Computed properties of Ca2MgTe3 (Immm)

This crystal was modelled from Ca2MgS3 (Immm) by replacing S by Te.

How was it computed?
The geometry is from HSE06 (VASP, 450 eV cutoff) under symmetry constraints. Values from r2SCAN (VASP), the machine-learned potential SevenNet-0 and r2SCAN+D3(BJ) (VASP) follow a separate relaxation.

Computing times, on virtual CPUs of a shared Intel Xeon server
Method | k-points | One run
HSE06 (VASP) | 3×3×3 | 6.2 min on 1 CPU
r2SCAN (VASP) | 6×6×6 | 3.5 min on 1 CPU
r2SCAN+D3(BJ) (VASP) | 6×6×6 | 3.4 min on 2 CPUs
TASK (VASP) | 6×6×6 | 12 min on 1 CPU
DSH (VASP) | 4×4×4 | 4.8 min on 12 CPUs
HSE06+BSE (VASP) | 6×6×6 | 37 min on 16 CPUs
SevenNet-0 | n/a | under 1 s on 1 CPU
One run is the wall time to compute the 6-atom cell from scratch, at fixed geometry with those k-points, plus any analysis of its bands, orbitals and charges, which differs between methods. One run of DSH (VASP) leaves out the run for its permittivity. Semilocal runs correct the energies, forces and stresses of HSE06 (VASP) for a coarse k-mesh, and a single run's time leaves them out. The time of a method with +BSE in its name includes its semilocal bands and screening, but not the run whose gap it borrows.

Spin-orbit coupling is left out of the properties listed below, though the crystal holds Te. Optical values are for the mean permittivity over polarisations, from direct transitions, broadened by 0.1 eV or more, and lack excitons, local fields and phonons. They have a k-mesh of their own (10×10×10), which can leave them a few per cent off. For HSE06 they come from its own bands, often on a coarser mesh. The onset of absorption is not the band gap. In tests on known crystals, it was typically 23% too low in PBEsol and 8% too low in r2SCAN, but 9% too high with the hybrid HSE06. In tests on transparent crystals, the index at 589 nm was typically 11% too high in PBEsol and 6% too high in r2SCAN, and 3 or 4% off with the hybrid HSE06. The HSE06 k-mesh is coarse, which can put its gap about 0.1 eV off.

What does the calculation predict?
Property | HSE06 | r2SCAN | SevenNet-0 | r2SCAN+D3(BJ)
Band gap (eV) | 2.46 | 2.14 | n/a | 2.09
Formation energy (eV/atom) | −1.520 | −1.583 | −1.370 | −1.598
Volume per atom (Å³) | 30.38 | 30.54 | 30.95 | 29.87
Onset of strong absorption (10 per μm), in eV | 3.58 | 3.27 | n/a | 3.30
Reflectance at 589 nm (%) | 21.1 | 22.9 | n/a | 23.0
Refractive index at 589 nm | 2.70 | 2.83 | n/a | 2.84

In HSE06 the gap is indirect; the valence edge is mainly Te p. PBEsol in the program GPAW disagrees on the reflectance at 589 nm, giving 29.1%. Excitons were added by the Bethe-Salpeter equation (HSE06+BSE, in VASP), on r2SCAN bands moved rigidly to the gap of HSE06. The equation's k-mesh and limited bands can put its refractive index 5% off, or 10% near the absorption edge. HSE06's gap is often 1 to 3 eV too narrow in a wide-gap crystal, and about 1 eV in a thin film, which puts the excitons too low by as much, and an index up to 15% too high. In HSE06+BSE, the mean refractive index at 589 nm is 3.02.

What is known of its stability?
At 0 K, SevenNet-0 finds it unstable, with imaginary vibration at the zone centre (down to 44i cm⁻¹).

Where are the atoms?
{"space_group": "Immm (No. 71)", "abc_angstrom": [4.391, 6.287, 13.205], "angles": [90, 90, 90], "sites": [["Mg", "2a", 0, 0, 0], ["Te", "2d", 0, 0.5, 0], ["Te", "4j", 0.5, 0, 0.1546], ["Ca", "4i", 0, 0, 0.3316]]}

Ca has 6 Te at 3.12 to 3.21 Å; Mg has 6 Te at 3.00 to 3.14 Å.